Relaxed structures: Sn2GeSTe2

One point defect at a time was put into Sn2GeSTe2: Te-on-Ge antisite; Sn vacancy (3-fold site); Te-on-Sn antisite (3-fold site). The perfect cell has 24 atoms. Its lattice was held, and the atoms relaxed.

A neutral Te-on-Ge antisite in Sn2GeSTe2 (P3m1), 24-atom cell, relaxed in PBE (VASP):
24
Lattice="4.2885 -7.4278 0 -8.5769 0 0 0 0 -10.9136" pbc="T T T"
Sn -2.204 -6.208 -9.216
Sn 2.139 -6.26 -9.092
Sn -4.296 -2.449 -9.124
Sn 0.048 -2.435 -9.145
Te -2.334 -1.264 -7.218
Te -0.038 -4.961 -6.898
Te -6.488 -1.358 -6.94
Te -4.294 -4.976 -6.809
Ge 0.209 -7.373 -5.395
Ge 2.089 -3.818 -5.378
Ge -2.014 -3.845 -5.159
Te -8.488 -0.064 -5.248
S 1.938 -6.334 -3.77
S -1.969 -5.715 -3.572
S -4.287 -2.48 -3.557
S -0.054 -2.503 -3.578
Sn -2.202 -1.248 -2.265
Sn 0.108 -4.903 -2.175
Sn -4.167 -4.847 -2.226
Sn -6.413 -1.378 -2.235
Te -6.458 -3.618 -0.116
Te -0.052 -7.41 -0.028
Te -2.232 -3.725 -0.046
Te -0.071 0 -0.019

A neutral Sn vacancy (3-fold site) in Sn2GeSTe2 (P3m1), 24-atom cell, relaxed in PBE (VASP):
{"group": "P3m1", "cell": {"a": 8.577, "c": 10.914}, "sites": [["Ge", "1b", "1/3", "2/3", 0.4599], ["Ge", "3d", 0.3485, 0.1742, 0.5008], ["S", "1c", "2/3", "1/3", 0.3339], ["S", "3d", 0.1877, 0.3754, 0.3323], ["Sn", "1c", "2/3", "1/3", 0.8331], ["Sn", "3d", 0.0065, 0.5033, 0.2091], ["Sn", "3d", 0.1644, 0.3288, 0.8392], ["Te", "1a", 0, 0, 0.6283], ["Te", "1b", "1/3", "2/3", 0.9961], ["Te", "3d", 0.331, 0.1655, 0.9954], ["Te", "3d", 0.5019, 0.0037, 0.6361]]}

A neutral Te-on-Sn antisite (3-fold site) in Sn2GeSTe2 (P3m1), 24-atom cell, relaxed in PBE (VASP):
24
Lattice="4.2885 -7.4278 0 -8.5769 0 0 0 0 -10.9136" pbc="T T T"
Te -4.283 -7.359 -10.836
Te -0.023 -7.359 -10.836
Sn 2.135 -6.23 -9.08
Sn -4.331 -2.381 -9.141
Sn 0.025 -2.381 -9.141
Sn -2.153 -6.271 -9.001
Te -6.441 -1.087 -6.967
Te -4.272 -4.895 -6.896
Te -0.034 -4.895 -6.896
Te -2.153 -1.132 -6.904
Ge -4.313 -7.319 -5.48
Ge 0.007 -7.319 -5.48
Ge -2.153 -3.898 -5.249
Ge 2.135 -3.914 -5.056
S -4.659 -2.746 -3.834
S 0.353 -2.746 -3.834
S -2.153 -5.933 -3.683
S 2.135 -5.934 -3.691
Sn -4.302 -4.938 -2.267
Sn -0.004 -4.938 -2.267
Sn -6.441 -1.436 -2.31
Te -2.153 -1.691 -2.114
Te -6.441 -3.622 -0.014
Te -2.153 -3.568 -0.036
